Relaxed structures: Ti4GaGeN2

Films of Ti4GaGeN2 with (11-20) faces were cut to different thicknesses. Each has the bulk's composition, and bare surfaces. Indices refer to the conventional cell of the ordered crystal (P-6m2). The in-plane lattice was held at the bulk's, and all atoms relaxed.

Ti4GaGeN2 (P-6m2), relaxed in PBEsol:
{"group": "P-6m2", "cell": {"a": 2.985, "c": 13.022}, "sites": [["Ga", "1a", 0, 0, 0], ["Ge", "1d", "1/3", "2/3", 0.5], ["N", "2i", "2/3", "1/3", 0.2522], ["Ti", "2g", 0, 0, 0.3416], ["Ti", "2h", "1/3", "2/3", 0.1657]]}

The (11-20) surface of Ti4GaGeN2 (P-6m2), 4.5 Å film, relaxed in r2SCAN:
24
Lattice="13.0783 0 0 0 5.2092 0 0 0 15.9837" pbc="T T F"
N 3.297 4.346 6.546
N 9.782 4.346 6.546
Ti 2.227 0.754 6.586
Ti 10.852 0.754 6.586
Ge 6.539 1.208 6.616
Ga 0 2.322 6.597
Ti 4.321 2.711 6.551
Ti 8.757 2.711 6.551
N 3.307 1.732 7.992
N 9.771 1.732 7.992
Ti 2.126 3.462 7.992
Ge 6.539 3.529 7.992
Ti 10.952 3.462 7.992
Ga 0 5.092 7.992
Ti 4.491 5.204 7.992
Ti 8.587 5.204 7.992
Ti 2.227 0.754 9.397
Ti 10.852 0.754 9.397
Ge 6.539 1.208 9.367
Ga 0 2.322 9.386
Ti 4.321 2.711 9.433
Ti 8.757 2.711 9.433
N 3.297 4.346 9.438
N 9.782 4.346 9.438

The (11-20) surface of Ti4GaGeN2 (P-6m2), 4.5 Å film, relaxed in PBEsol:
24
Lattice="13.0218 0 0 0 5.1709 0 0 0 15.9837" pbc="T T F"
N 3.281 4.314 6.535
N 9.741 4.314 6.535
Ti 2.185 0.724 6.621
Ti 10.837 0.724 6.621
Ge 6.511 1.151 6.649
Ga 0 2.347 6.604
Ti 4.336 2.711 6.607
Ti 8.685 2.711 6.607
Ti 4.445 0.02 7.992
Ti 8.577 0.02 7.992
N 3.275 1.716 7.992
N 9.747 1.716 7.992
Ti 2.139 3.43 7.992
Ti 10.882 3.43 7.992
Ge 6.511 3.544 7.992
Ga 0 5.012 7.992
Ge 6.511 1.151 9.335
Ti 2.185 0.724 9.363
Ti 10.837 0.724 9.363
Ga 0 2.347 9.38
Ti 4.336 2.711 9.376
Ti 8.685 2.711 9.376
N 3.281 4.314 9.449
N 9.741 4.314 9.449

The (11-20) surface of Ti4GaGeN2 (P-6m2), 6.0 Å film, relaxed in r2SCAN:
32
Lattice="13.0783 0 0 0 5.2092 0 0 0 17.4756" pbc="T T F"
Ge 6.539 1.216 6.224
Ti 4.388 2.702 6.459
Ti 8.691 2.702 6.459
Ti 2.289 0.754 6.572
Ti 10.79 0.754 6.572
N 3.36 4.359 6.567
N 9.719 4.359 6.567
Ga 0 2.342 6.832
Ge 6.539 3.426 7.737
Ti 4.599 0.053 7.914
Ti 8.48 0.053 7.914
Ga 0 5.04 7.871
N 3.431 1.761 7.963
N 9.647 1.761 7.963
Ti 2.255 3.459 8.02
Ti 10.824 3.459 8.02
Ti 2.255 0.854 9.455
Ti 10.824 0.854 9.455
N 3.431 4.366 9.512
N 9.647 4.366 9.512
Ga 0 2.436 9.604
Ti 4.599 2.657 9.562
Ti 8.48 2.657 9.562
Ge 6.539 0.822 9.738
Ga 0 4.946 10.643
N 3.36 1.755 10.909
N 9.719 1.755 10.909
Ti 2.289 3.358 10.903
Ti 10.79 3.358 10.903
Ti 4.388 0.097 11.017
Ti 8.691 0.097 11.017
Ge 6.539 3.821 11.252

The (11-20) surface of Ti4GaGeN2 (P-6m2), 6.0 Å film, relaxed in PBEsol:
32
Lattice="13.0218 0 0 0 5.1709 0 0 0 17.4756" pbc="T T F"
Ge 6.511 1.143 6.349
Ti 4.385 2.69 6.507
Ti 8.637 2.69 6.507
Ti 2.261 0.743 6.592
Ti 10.761 0.743 6.592
N 3.326 4.321 6.565
N 9.696 4.321 6.565
Ga 0 2.344 6.823
Ge 6.511 3.462 7.773
Ti 4.529 0.045 7.945
Ti 8.493 0.045 7.945
Ga 0 5.013 7.875
N 3.385 1.747 7.964
N 9.637 1.747 7.964
Ti 2.232 3.432 8.025
Ti 10.789 3.432 8.025
Ti 2.232 0.847 9.45
Ti 10.789 0.847 9.45
Ti 4.529 2.63 9.53
Ti 8.493 2.63 9.53
N 3.385 4.332 9.511
N 9.637 4.332 9.511
Ga 0 2.427 9.601
Ge 6.511 0.876 9.703
Ga 0 4.929 10.652
N 3.326 1.736 10.91
N 9.696 1.736 10.91
Ti 2.261 3.329 10.884
Ti 10.761 3.329 10.884
Ti 4.385 0.105 10.968
Ti 8.637 0.105 10.968
Ge 6.511 3.729 11.126

The (11-20) surface of Ti4GaGeN2 (P-6m2), 7.5 Å film, relaxed in r2SCAN:
40
Lattice="13.0783 0 0 0 5.2092 0 0 0 18.9675" pbc="T T F"
Ge 6.539 1.151 6.426
Ti 4.373 2.692 6.51
Ti 8.706 2.692 6.51
N 3.321 4.343 6.541
N 9.757 4.343 6.541
Ti 2.257 0.758 6.56
Ti 10.821 0.758 6.56
Ga 0 2.367 6.728
Ge 6.539 3.493 7.788
Ti 4.516 0.026 7.924
Ti 8.562 0.026 7.924
Ga 0 5.072 7.869
N 3.334 1.736 7.971
N 9.744 1.736 7.971
Ti 2.187 3.45 7.955
Ti 10.891 3.45 7.955
Ti 2.198 0.85 9.484
Ti 10.88 0.85 9.484
Ge 6.539 0.962 9.484
Ti 4.459 2.63 9.484
Ti 8.62 2.63 9.484
Ga 0 2.679 9.484
N 3.351 4.356 9.484
N 9.727 4.356 9.484
Ti 4.516 0.026 11.043
Ti 8.562 0.026 11.043
N 3.334 1.736 10.996
N 9.744 1.736 10.996
Ti 2.187 3.45 11.012
Ti 10.891 3.45 11.012
Ga 0 5.072 11.098
Ge 6.539 3.493 11.18
Ga 0 2.367 12.239
Ti 2.257 0.758 12.408
Ti 10.821 0.758 12.408
N 3.321 4.343 12.427
N 9.757 4.343 12.427
Ge 6.539 1.151 12.541
Ti 4.373 2.692 12.458
Ti 8.706 2.692 12.458

The (11-20) surface of Ti4GaGeN2 (P-6m2), 7.5 Å film, relaxed in PBEsol:
40
Lattice="13.0218 0 0 0 5.1709 0 0 0 18.9675" pbc="T T F"
Ge 6.511 1.097 6.494
N 3.302 4.307 6.547
N 9.72 4.307 6.547
Ti 2.237 0.749 6.581
Ti 10.784 0.749 6.581
Ti 4.371 2.678 6.551
Ti 8.651 2.678 6.551
Ga 0 2.38 6.713
Ge 6.511 3.486 7.829
Ga 0 5.045 7.889
Ti 4.469 0.028 7.952
Ti 8.552 0.028 7.952
N 3.307 1.726 7.978
N 9.715 1.726 7.978
Ti 2.177 3.424 7.97
Ti 10.845 3.424 7.97
Ti 2.185 0.848 9.484
Ti 10.837 0.848 9.484
Ge 6.511 0.953 9.484
Ga 0 2.631 9.484
Ti 4.427 2.608 9.484
Ti 8.595 2.608 9.484
N 3.316 4.32 9.484
N 9.705 4.32 9.484
Ti 4.469 0.028 11.016
Ti 8.552 0.028 11.016
N 3.307 1.726 10.99
N 9.715 1.726 10.99
Ti 2.177 3.424 10.998
Ti 10.845 3.424 10.998
Ge 6.511 3.486 11.139
Ga 0 5.045 11.079
Ga 0 2.38 12.254
Ti 2.237 0.749 12.387
Ti 10.784 0.749 12.387
Ti 4.371 2.678 12.417
Ti 8.651 2.678 12.417
N 3.302 4.307 12.421
N 9.72 4.307 12.421
Ge 6.511 1.097 12.473
